Crystal record: Cr2AlGaO6 (R3)

Cr2AlGaO6 was modelled from VAlO3 (R-3) by replacing 50% of the Al by Ga in an ordered pattern, then replacing V by Cr.

How was it computed?
We optimised the atoms and lattice with plane-wave PBEsol in VASP, keeping the symmetry. We then ran r2SCAN (VASP) on the result. For comparison we relaxed it with the machine-learned potential PET-OMat-S.

Computing times, on virtual CPUs of a shared server
Method | k-points | One run
PBEsol (VASP) | 7×7×7 | 5.4 min on 1 CPU
r2SCAN (VASP) | 7×7×7 | 2.6 min on 6 CPUs
PET-OMat-S | n/a | under 1 s on 1 CPU
One run is the wall time to compute the 10-atom cell from scratch, at fixed geometry with those k-points, plus any analysis of its bands, orbitals and charges, which differs between methods.

Bulk Cr2AlGaO6 was computed with parallel spins. At its relaxed geometry under PBEsol, the lower of two antiparallel starts ends about 100 meV per magnetic atom lower, so the moment, gap and stability given are not the ground state's.

Where are the atoms?
The crystal is trigonal (R3). Its primitive cell in POSCAR format:
Cr2AlGaO6
1.0
2.4707 1.4265 4.4381
-2.4707 1.4265 4.4381
0 -2.8529 4.4381
O Ga Al Cr
6 1 1 2
Direct
0.5533 0.262 0.9345
0.0416 0.4461 0.7553
0.7553 0.0416 0.4461
0.262 0.9345 0.5533
0.9345 0.5533 0.262
0.4461 0.7553 0.0416
0.3577 0.3577 0.3577
0.6469 0.6469 0.6469
0.1536 0.1536 0.1536
0.8489 0.8489 0.8489

What does the calculation predict?
Method | Band gap (eV) | Formation energy (eV/atom) | Spin moment per atom (μB) | Volume per atom (Å³)
PBEsol | 1.50 | −2.244 | 0.60 | 9.39
PET-OMat-S | n/a | n/a | n/a | 9.85
r2SCAN | 2.81 | n/a | 0.60 | n/a

In PBEsol the valence edge is mainly Cr d; the conduction edge is mainly Cr d.

What is known of its stability?
At 0 K, PET-OMat-S finds no imaginary vibration in a supercell of 80 atoms.